Relaxed structures: Pd2CuAs

One point defect at a time was put into Pd2CuAs: Cu-on-As antisite; Pd-on-As antisite. The perfect cell has 32 atoms. Its lattice was held, and the atoms relaxed.

Pd2CuAs (Fm-3m), relaxed in r2SCAN (our DFT code):
{"group": "Fm-3m", "cell": {"a": 6.124}, "sites": [["As", "4b", 0, 0, 0.5], ["Cu", "4a", 0, 0, 0], ["Pd", "8c", 0.25, 0.25, 0.25]]}

Pd2CuAs (Fm-3m), relaxed in PBEsol (our DFT code):
{"group": "Fm-3m", "cell": {"a": 6.079}, "sites": [["As", "4b", 0, 0, 0.5], ["Cu", "4a", 0, 0, 0], ["Pd", "8c", 0.25, 0.25, 0.25]]}

Pd2CuAs (Fm-3m), relaxed in vdW-DF3-opt2 (Quantum ESPRESSO):
{"group": "Fm-3m", "cell": {"a": 6.141}, "sites": [["As", "4b", 0, 0, 0.5], ["Cu", "4a", 0, 0, 0], ["Pd", "8c", 0.25, 0.25, 0.25]]}

A neutral Cu-on-As antisite in Pd2CuAs (Fm-3m), 32-atom cell, relaxed in r2SCAN (our DFT code):
{"group": "Fm-3m", "cell": {"a": 12.248}, "sites": [["As", "4a", 0, 0, 0], ["As", "24d", 0, 0.25, 0.25], ["Cu", "4b", 0, 0, 0.5], ["Cu", "8c", 0.25, 0.25, 0.25], ["Cu", "24e", 0, 0, 0.2572], ["Pd", "32f", 0.1243, 0.1243, 0.1243], ["Pd", "32f", 0.1267, 0.1267, 0.3733]]}

A neutral Cu-on-As antisite in Pd2CuAs (Fm-3m), 32-atom cell, relaxed in PBEsol (our DFT code):
{"group": "Fm-3m", "cell": {"a": 12.158}, "sites": [["As", "4a", 0, 0, 0], ["As", "24d", 0, 0.25, 0.25], ["Cu", "4b", 0, 0, 0.5], ["Cu", "8c", 0.25, 0.25, 0.25], ["Cu", "24e", 0, 0, 0.257], ["Pd", "32f", 0.1241, 0.1241, 0.1241], ["Pd", "32f", 0.1268, 0.1268, 0.3732]]}

A neutral Cu-on-As antisite in Pd2CuAs (Fm-3m), 32-atom cell, relaxed in vdW-DF3-opt2 (Quantum ESPRESSO):
{"group": "Fm-3m", "cell": {"a": 12.283}, "sites": [["As", "4a", 0, 0, 0], ["As", "24d", 0, 0.25, 0.25], ["Cu", "4b", 0, 0, 0.5], ["Cu", "8c", 0.25, 0.25, 0.25], ["Cu", "24e", 0, 0, 0.257], ["Pd", "32f", 0.124, 0.124, 0.124], ["Pd", "32f", 0.1263, 0.1263, 0.3737]]}

A neutral Pd-on-As antisite in Pd2CuAs (Fm-3m), 32-atom cell, relaxed in r2SCAN (our DFT code):
{"group": "Fm-3m", "cell": {"a": 12.248}, "sites": [["As", "4a", 0, 0, 0], ["As", "24d", 0, 0.25, 0.25], ["Cu", "8c", 0.25, 0.25, 0.25], ["Cu", "24e", 0, 0, 0.262], ["Pd", "4b", 0, 0, 0.5], ["Pd", "32f", 0.1228, 0.1228, 0.1228], ["Pd", "32f", 0.1305, 0.1305, 0.3695]]}

A neutral Pd-on-As antisite in Pd2CuAs (Fm-3m), 32-atom cell, relaxed in PBEsol (our DFT code):
{"group": "Fm-3m", "cell": {"a": 12.158}, "sites": [["As", "4a", 0, 0, 0], ["As", "24d", 0, 0.25, 0.25], ["Cu", "8c", 0.25, 0.25, 0.25], ["Cu", "24e", 0, 0, 0.2615], ["Pd", "4b", 0, 0, 0.5], ["Pd", "32f", 0.1228, 0.1228, 0.1228], ["Pd", "32f", 0.1304, 0.1304, 0.3696]]}

A neutral Pd-on-As antisite in Pd2CuAs (Fm-3m), 32-atom cell, relaxed in vdW-DF3-opt2 (Quantum ESPRESSO):
{"group": "Fm-3m", "cell": {"a": 12.283}, "sites": [["As", "4a", 0, 0, 0], ["As", "24d", 0, 0.25, 0.25], ["Cu", "8c", 0.25, 0.25, 0.25], ["Cu", "24e", 0, 0, 0.2617], ["Pd", "4b", 0, 0, 0.5], ["Pd", "32f", 0.1228, 0.1228, 0.1228], ["Pd", "32f", 0.1301, 0.1301, 0.3699]]}
